Relaxed structures: Cu3SbSe4

Shear strain was applied to Cu3SbSe4 between [110] and [001]. The strain is the decrease of the right angle between them, in hundredths of a radian. Only the atoms relaxed in the strained cells.

Cu3SbSe4 (I-42m), +1.5% shear strain between [110] and [001], relaxed in r2SCAN (VASP):
{"group": "Cm", "cell": {"a": 8.012, "b": 8.012, "c": 6.873, "beta": 124.79}, "sites": [["Cu", "2a", 0.4985, 0, 0], ["Cu", "4b", 0.4992, 0.2501, 0.5], ["Sb", "2a", 0.499, 0.5, 0], ["Se", "2a", 0.1011, 0.5, 0.7325], ["Se", "2a", 0.1329, 0, 0.7329], ["Se", "4b", 0.135, 0.2658, 0.2673]]}

Cu3SbSe4 (I-42m), +1.5% shear strain between [110] and [001], relaxed in PBE (GPAW):
{"group": "Cm", "cell": {"a": 8.113, "b": 8.113, "c": 6.955, "beta": 124.82}, "sites": [["Cu", "2a", 0.4988, 0, 0], ["Cu", "4b", 0.4992, 0.2501, 0.5], ["Sb", "2a", 0.4991, 0.5, 0.0001], ["Se", "2a", 0.0994, 0.5, 0.7315], ["Se", "2a", 0.1338, 0, 0.7323], ["Se", "4b", 0.1353, 0.267, 0.2681]]}

Cu3SbSe4 (I-42m), +3% shear strain between [110] and [001], relaxed in r2SCAN (VASP):
{"group": "Cm", "cell": {"a": 8.013, "b": 8.012, "c": 6.824, "beta": 124.21}, "sites": [["Cu", "2a", 0.4972, 0, 0], ["Cu", "4b", 0.4984, 0.2501, 0.5001], ["Sb", "2a", 0.4981, 0.5, 0.0002], ["Se", "2a", 0.1016, 0.5, 0.7322], ["Se", "2a", 0.1337, 0, 0.733], ["Se", "4b", 0.1363, 0.2659, 0.2672]]}

Cu3SbSe4 (I-42m), +3% shear strain between [110] and [001], relaxed in PBE (GPAW):
{"group": "Cm", "cell": {"a": 8.114, "b": 8.113, "c": 6.906, "beta": 124.24}, "sites": [["Cu", "2a", 0.4976, 0, 0.9999], ["Cu", "4b", 0.4984, 0.2503, 0.5001], ["Sb", "2a", 0.4982, 0.5, 0.0003], ["Se", "2a", 0.0997, 0.5, 0.7311], ["Se", "2a", 0.1345, 0, 0.7326], ["Se", "4b", 0.1366, 0.2671, 0.268]]}

Cu3SbSe4 (I-42m), +4.5% shear strain between [110] and [001], relaxed in r2SCAN (VASP):
{"group": "Cm", "cell": {"a": 8.014, "b": 8.012, "c": 6.775, "beta": 123.64}, "sites": [["Cu", "2a", 0.4958, 0, 0.9997], ["Cu", "4b", 0.4976, 0.2502, 0.5001], ["Sb", "2a", 0.4973, 0.5, 0.0006], ["Se", "2a", 0.102, 0.5, 0.7319], ["Se", "2a", 0.1345, 0, 0.7332], ["Se", "4b", 0.1377, 0.266, 0.2672]]}

Cu3SbSe4 (I-42m), +4.5% shear strain between [110] and [001], relaxed in PBE (GPAW):
{"group": "Cm", "cell": {"a": 8.115, "b": 8.113, "c": 6.856, "beta": 123.66}, "sites": [["Cu", "2a", 0.4963, 0, 0.9998], ["Cu", "4b", 0.4977, 0.2504, 0.5001], ["Sb", "2a", 0.4974, 0.5, 0.0006], ["Se", "2a", 0.1001, 0.5, 0.7306], ["Se", "2a", 0.1353, 0, 0.7328], ["Se", "4b", 0.1378, 0.2672, 0.2679]]}
